Relaxed structures: Pt5Ni3Ge2Si6

One point defect at a time was put into Pt5Ni3Ge2Si6: Si vacancy (site 6 of 6); Ni vacancy (site 2 of 3). The perfect cell has 32 atoms. Its lattice was held, and the atoms relaxed.

A neutral Si vacancy (site 6 of 6) in Pt5Ni3Ge2Si6 (Pm), 32-atom cell, relaxed in PBE:
31
Lattice="0 -7.1475 0 8.0989 0 -0.0971 -0.5289 3.5737 8.1076" pbc="T T T"
Ni 7.286 -5.375 0.742
Pt 3.098 -3.574 0.732
Ni 7.286 -1.772 0.742
Pt 3.108 0 0.709
Si 1.493 -5.339 0.908
Si 1.493 -1.809 0.908
Ge 4.972 -5.376 1.563
Ge 4.972 -1.772 1.563
Si 7.049 -3.574 2.349
Si 7.012 0 2.367
Si 2.274 -3.574 3.096
Si 2.222 0 3.168
Pt 0.576 -5.355 3.268
Pt 4.686 -3.574 3.287
Pt 0.576 -1.792 3.268
Pt 4.57 0 3.349
Ni 2.881 -1.917 4.735
Ni 7.081 0 4.736
Ni 2.881 1.917 4.735
Ni 7.103 -3.574 4.754
Ge 5.411 -1.782 4.953
Ge 5.411 1.782 4.953
Si 0.697 -1.748 5.685
Si 0.697 1.748 5.685
Si 2.651 -3.574 6.339
Si 5.976 -3.574 7.127
Pt 4.331 -1.822 7.205
Si 5.938 0 7.156
Pt 4.331 1.822 7.205
Pt 0.206 -3.574 7.284
Pt 0.191 0 7.267

A neutral Ni vacancy (site 2 of 3) in Pt5Ni3Ge2Si6 (Pm), 32-atom cell, relaxed in PBE:
31
Lattice="0 -7.1475 0 8.0989 0 -0.0971 -0.5289 3.5737 8.1076" pbc="T T T"
Pt 3.131 -3.608 0.72
Ni 7.28 -1.787 0.745
Pt 3.131 0.034 0.72
Si 1.37 -5.361 0.877
Si 1.52 -1.787 0.94
Ge 5.288 -5.361 1.525
Ge 4.936 -1.787 1.626
Si 7.019 -3.582 2.34
Si 7.019 0.008 2.34
Si 2.217 -3.601 3.107
Si 2.217 0.027 3.107
Pt 0.528 -5.361 3.186
Pt 4.569 -3.625 3.337
Pt 0.585 -1.787 3.266
Pt 4.569 0.051 3.337
Ni 7.099 -3.561 4.721
Ni 7.099 -0.013 4.721
Ni 2.858 -1.787 4.841
Ni 2.872 1.787 4.796
Ge 5.418 -1.787 4.905
Ge 5.456 1.787 4.978
Si 0.614 1.787 5.605
Si 0.584 -1.787 5.67
Si 2.655 -3.581 6.336
Si 2.655 0.007 6.336
Si 5.99 -3.588 7.184
Pt 4.369 -1.787 7.217
Si 5.99 0.014 7.184
Pt 4.332 1.787 7.241
Pt 0.233 -3.596 7.274
Pt 0.233 0.022 7.274
